Relaxed structures: ZrN

One point defect at a time was put into ZrN: Zr vacancy; N interstitial; H interstitial. The perfect cell has 32 atoms. Its lattice was held, and the atoms relaxed.

A neutral Zr vacancy in ZrN (Fm-3m), 32-atom cell, relaxed in PBEsol (Quantum ESPRESSO):
{"group": "Im-3m", "cell": {"a": 9.103}, "sites": [["N", "8c", 0.25, 0.25, 0.25], ["N", "12d", 0, 0.25, 0.5], ["N", "12e", 0, 0, 0.2567], ["Zr", "6b", 0, 0, 0.5], ["Zr", "24h", 0, 0.2462, 0.2462]]}

A neutral N interstitial in ZrN (Fm-3m), 32-atom cell, relaxed in PBEsol (Quantum ESPRESSO):
{"group": "I-43m", "cell": {"a": 9.103}, "sites": [["N", "2a", 0, 0, 0], ["N", "8c", 0.144, 0.144, 0.856], ["N", "24g", 0.1249, 0.1249, 0.3718], ["Zr", "8c", 0.1265, 0.1265, 0.1265], ["Zr", "24g", 0.1221, 0.3747, 0.3747]]}

A neutral H interstitial in ZrN (Fm-3m), 32-atom cell, relaxed in PBEsol (Quantum ESPRESSO):
{"group": "I-43m", "cell": {"a": 9.103}, "sites": [["H", "2a", 0, 0, 0], ["N", "8c", 0.133, 0.133, 0.867], ["N", "24g", 0.1243, 0.1243, 0.3732], ["Zr", "8c", 0.1233, 0.1233, 0.1233], ["Zr", "24g", 0.1239, 0.3743, 0.3743]]}
